Li2SrGeS3Se (Cm)

Li2SrGeS3Se was derived from Li2BaGeS3Se (Cm) by replacing Ba by Sr.

We optimised the atoms and lattice with plane-wave HSE06 in VASP, keeping the symmetry. For comparison we relaxed it with r2SCAN (VASP) and the machine-learned potential PET-OMat-S.

Computing times, on virtual CPUs of a shared Intel Xeon server
Method | k-points | One run
HSE06 (VASP) | 3×3×3 | not given
r2SCAN (VASP) | 5×5×6 | not given
SCAN (GPAW) | 5×5×6 | 6.7 min on 2 CPUs
PET-OMat-S | n/a | under 1 s on 1 CPU
One run is the wall time to compute the 8-atom cell from scratch, at fixed geometry with those k-points, plus any analysis of its bands, orbitals and charges, which differs between methods. Semilocal runs correct the energies, forces and stresses of HSE06 (VASP) for a coarse k-mesh, and a single run's time leaves them out.

The formation energy's elemental references include the S8 molecule. The HSE06 k-mesh is coarse, which can put its gap about 0.05 eV off.

The crystal is monoclinic (Cm). Its primitive cell in fractional coordinates:
a, b, c = 6.112, 6.112, 6.142 Å; α, β, γ = 114.54°, 114.54°, 98.77°
Li 0.7615 0.2451 0.9986
Li 0.2451 0.7615 0.9986
S 0.9541 0.9541 0.1034
S 0.0199 0.6298 0.4926
S 0.6298 0.0199 0.4926
Ge 0.9802 0.9802 0.4841
Se 0.349 0.349 0.8919
Sr 0.4982 0.4982 0.5074

Sr has 6 S at 3.10 to 3.35 and 2 Se at 3.16 to 3.25 Å; Li has 3 S at 2.43 to 2.50 and 1 Se at 2.58 Å; Ge has 3 S at 2.21 and 1 Se at 2.35 Å.

At 0 K, PET-OMat-S finds no imaginary vibration in a supercell of 64 atoms.

Property | Method and value
Band gap (eV) | HSE06 gives 2.97, r2SCAN gives 2.30
Formation energy (eV/atom) | HSE06 gives −1.333, r2SCAN gives −1.416, PET-OMat-S gives −1.223
Volume per atom (Å³) | HSE06 gives 21.83, r2SCAN gives 21.82, PET-OMat-S gives 22.25
Bulk modulus (GPa) | PET-OMat-S gives 39
Harmonic-mean electron mass (m_e) | HSE06 gives 0.409, r2SCAN gives 0.432
Harmonic-mean hole mass (m_e) | HSE06 gives 0.78, r2SCAN gives 0.81

In HSE06 the gap is direct. HLE17 in the program VASP has no result, as it failed a test of convergence.